Computed properties of CsRb5Au4I2 (C2)

This crystal was modelled from Cs3Au2I (Immm) by replacing 83.3% of the Cs by Rb in an ordered pattern.

How was it computed?
HSE06: hybrid DFT, gave the structure
r2SCAN: meta-GGA DFT, relaxed for itself
r2SCAN+D3(BJ)-ATM+SOC: meta-GGA DFT, relaxed for itself

Computing times, on virtual CPUs of a shared Intel Xeon server
Method | k-points | One run
HSE06 | 2×2×2 | 82 s on 2 CPUs
r2SCAN | 3×3×3 | 3.6 min on 1 CPU
r2SCAN+D3(BJ)-ATM+SOC | 3×3×3 | 2 min on 4 CPUs
DD-r2SCANH | 2×2×2 | 2 min on 2 CPUs
One run is the wall time to compute the 12-atom cell from scratch, at fixed geometry with those k-points, plus any analysis of its bands, orbitals and charges, which differs between methods. One run of DD-r2SCANH leaves out the run for its permittivity. Semilocal runs correct the energies, forces and stresses of HSE06 for a coarse k-mesh, and a single run's time leaves them out.

The formation energy's elemental references include the I2 molecule. The HSE06 k-mesh is coarse, which can put its gap about 0.05 eV off.

Where are the atoms?
{"space_group": "C2 (No. 5)", "abc_angstrom": [8.956, 15.526, 8.954], "angles": [90, 109.5, 90], "sites": [["I", "4c", 0.2448, 0.5039, 0.2458], ["Rb", "2a", 0, 0.9992, 0], ["Rb", "2b", 0, 0.5001, 0.5], ["Cs", "2b", 0, 0.8254, 0.5], ["Rb", "2a", 0, 0.3281, 0], ["Rb", "2a", 0, 0.6742, 0], ["Rb", "2b", 0, 0.1717, 0.5], ["Au", "4c", 0.2442, 0.1623, 0.2455], ["Au", "4c", 0.2447, 0.3345, 0.7534]]}

What does the calculation predict?
Method | Band gap (eV) | Formation energy (eV/atom) | Volume per atom (Å³) | Harmonic-mean electron mass (m_e)
HSE06 | 3.26 | −0.703 | 48.90 | n/a
r2SCAN | 3.14 | −0.784 | 46.24 | 0.475
r2SCAN+D3(BJ)-ATM+SOC | 3.06 | −0.735 | 44.85 | n/a

In HSE06 the gap is indirect. The hybrid DD-r2SCANH in a DFT program disagrees on the band gap, giving 4.41 eV.

What is known of its stability?
At 0 K, HSE06 finds no imaginary vibration at the zone centre.